Relaxed structures: Cd2PI

Biaxial strain was applied to Cd2PI in the (0001) plane. Positive strain is tensile. Indices refer to the conventional cell of the ordered crystal (R3m). The atoms and the rest of the lattice relaxed, so that the only stress is the imposed one.

Cd2PI (R3m), relaxed in PBE+D3(BJ) (VASP):
{"group": "R3m", "cell": {"a": 4.37, "c": 22.586}, "sites": [["Cd", "3a", 0, 0, 0.0281], ["Cd", "3a", 0, 0, 0.4754], ["I", "3a", 0, 0, 0.8796], ["P", "3a", 0, 0, 0.3668]]}

Cd2PI (R3m), -0.5% biaxial strain in the (0001) plane, relaxed in PBE+D3(BJ) (VASP):
{"group": "R3m", "cell": {"a": 4.348, "c": 22.652}, "sites": [["Cd", "3a", 0, 0, 0.5247], ["Cd", "3a", 0, 0, 0.9721], ["I", "3a", 0, 0, 0.1202], ["P", "3a", 0, 0, 0.633]]}

Cd2PI (R3m), -1% biaxial strain in the (0001) plane, relaxed in PBE+D3(BJ) (VASP):
{"group": "R3m", "cell": {"a": 4.326, "c": 22.719}, "sites": [["Cd", "3a", 0, 0, 0.5249], ["Cd", "3a", 0, 0, 0.9723], ["I", "3a", 0, 0, 0.12], ["P", "3a", 0, 0, 0.6328]]}

Cd2PI (R3m), -1.5% biaxial strain in the (0001) plane, relaxed in PBE+D3(BJ) (VASP):
{"group": "R3m", "cell": {"a": 4.304, "c": 22.786}, "sites": [["Cd", "3a", 0, 0, 0.0275], ["Cd", "3a", 0, 0, 0.475], ["I", "3a", 0, 0, 0.8802], ["P", "3a", 0, 0, 0.3674]]}

Cd2PI (R3m), -1.5% biaxial strain in the (0001) plane, other dimensions held, relaxed in PBE+D3(BJ) (VASP):
{"group": "R3m", "cell": {"a": 4.304, "c": 22.597}, "sites": [["Cd", "3a", 0, 0, 0.0275], ["Cd", "3a", 0, 0, 0.4752], ["I", "3a", 0, 0, 0.8805], ["P", "3a", 0, 0, 0.3668]]}
